Relaxed structures: Al5P2As3

Films of Al5P2As3 with (100) faces were cut to different thicknesses. Each has the bulk's composition, and bare surfaces. Indices refer to the conventional cell of the ordered crystal (I-4m2). On the cubic axes of the simpler crystal in which P and As aren't told apart, (100) is of the type {110}. The in-plane lattice was held at the bulk's, and all atoms relaxed.

Al5P2As3 (I-4m2), relaxed in r2SCAN (VASP):
{"group": "I-4m2", "cell": {"a": 3.956, "c": 27.959}, "sites": [["Al", "2a", 0, 0, 0], ["Al", "4e", 0, 0, 0.1987], ["Al", "4e", 0, 0, 0.3972], ["As", "2c", 0, 0.5, 0.25], ["As", "4f", 0, 0.5, 0.0514], ["P", "4f", 0, 0.5, 0.6507]]}

The (100) surface of Al5P2As3 (I-4m2), 4.0 Å film, relaxed in r2SCAN (VASP):
20
Lattice="3.9556 0 0 0 27.9595 0 0 0 14.9789" pbc="T T F"
As 0 1.541 6.01
As 0 7.156 6.139
As 0 12.995 6.179
P 0 18.301 6.594
P 0 24.053 6.675
Al 1.978 2.519 6.99
Al 1.978 8.163 7.061
Al 1.978 13.847 7.27
Al 1.978 19.235 7.408
Al 0 11.017 7.508
Al 1.978 24.997 7.471
Al 0 5.255 7.571
Al 0 27.827 7.709
Al 0 22.143 7.918
Al 0 16.498 7.989
P 1.978 10.073 8.304
P 1.978 4.321 8.385
As 1.978 21.136 8.84
As 1.978 26.975 8.8
As 1.978 15.52 8.969

The (100) surface of Al5P2As3 (I-4m2), 5.9 Å film, relaxed in r2SCAN (VASP):
30
Lattice="3.9556 0 0 0 27.9595 0 0 0 16.9577" pbc="T T F"
As 0 1.469 6.262
As 0 6.981 6.263
As 0 12.481 6.26
P 0 18.179 6.379
P 0 23.793 6.38
Al 1.978 2.687 6.886
Al 1.978 8.198 6.885
Al 1.978 13.711 6.856
Al 1.978 19.313 6.869
Al 1.978 24.925 6.873
Al 0 0.304 8.479
P 1.978 4.428 8.479
Al 0 5.81 8.479
P 1.978 9.939 8.479
Al 0 11.32 8.479
As 1.978 15.545 8.479
Al 0 17.027 8.479
As 1.978 21.159 8.479
Al 0 22.639 8.479
As 1.978 26.777 8.479
Al 1.978 2.687 10.072
Al 1.978 8.198 10.073
Al 1.978 13.711 10.102
Al 1.978 19.313 10.089
Al 1.978 24.925 10.085
P 0 18.179 10.578
P 0 23.793 10.578
As 0 1.469 10.696
As 0 6.981 10.695
As 0 12.481 10.698

The (100) surface of Al5P2As3 (I-4m2), 7.9 Å film, relaxed in r2SCAN (VASP):
40
Lattice="3.9556 0 0 0 27.9595 0 0 0 18.9366" pbc="T T F"
P 0 23.829 6.128
As 0 1.638 6.237
P 0 18.061 6.233
As 0 12.341 6.411
As 0 7.022 6.495
Al 1.978 24.9 6.746
Al 1.978 19.171 6.775
Al 1.978 2.734 7.068
Al 1.978 13.55 7.06
Al 1.978 8.162 7.259
Al 0 22.54 8.094
Al 0 0.225 8.244
As 1.978 21.089 8.241
Al 0 16.914 8.286
As 1.978 26.725 8.328
As 1.978 15.471 8.523
Al 0 5.737 8.588
Al 0 11.232 8.604
P 1.978 4.383 8.716
P 1.978 9.89 8.822
P 0 23.87 10.115
P 0 18.363 10.221
Al 1.978 19.717 10.348
Al 1.978 25.212 10.333
As 0 1.491 10.413
As 0 12.745 10.609
Al 1.978 2.934 10.651
As 0 7.109 10.696
Al 1.978 14.205 10.692
Al 1.978 8.56 10.842
Al 0 22.142 11.678
Al 0 16.713 11.868
Al 0 27.529 11.876
Al 0 5.192 12.161
Al 0 10.92 12.191
As 1.978 21.001 12.442
As 1.978 26.321 12.526
P 1.978 4.081 12.703
As 1.978 15.617 12.7
P 1.978 9.849 12.808

The (100) surface of Al5P2As3 (I-4m2), 7.9 Å film, relaxed in PBEsol (VASP):
40
Lattice="3.9577 0 0 0 27.9618 0 0 0 18.9366" pbc="T T F"
P 0 23.828 6.083
As 0 1.655 6.212
P 0 18.039 6.199
As 0 12.315 6.407
As 0 7.021 6.494
Al 1.979 19.147 6.794
Al 1.979 24.89 6.761
Al 1.979 2.73 7.11
Al 1.979 13.521 7.11
Al 1.979 8.15 7.318
Al 0 22.553 8.062
Al 0 0.247 8.226
As 1.979 21.099 8.227
Al 0 16.923 8.272
As 1.979 26.744 8.322
As 1.979 15.48 8.538
Al 0 5.753 8.601
Al 0 11.24 8.621
P 1.979 4.401 8.745
P 1.979 9.902 8.862
P 0 23.883 10.074
P 0 18.382 10.192
Al 1.979 19.734 10.335
Al 1.979 25.221 10.316
As 0 1.499 10.399
As 0 12.763 10.614
Al 1.979 2.942 10.665
As 0 7.118 10.709
Al 1.979 14.228 10.71
Al 1.979 8.572 10.875
Al 0 22.131 11.619
Al 0 16.711 11.826
Al 0 27.502 11.827
Al 0 5.166 12.143
Al 0 10.909 12.176
As 1.979 21.002 12.443
As 1.979 26.296 12.529
P 1.979 4.058 12.738
As 1.979 15.636 12.724
P 1.979 9.847 12.854
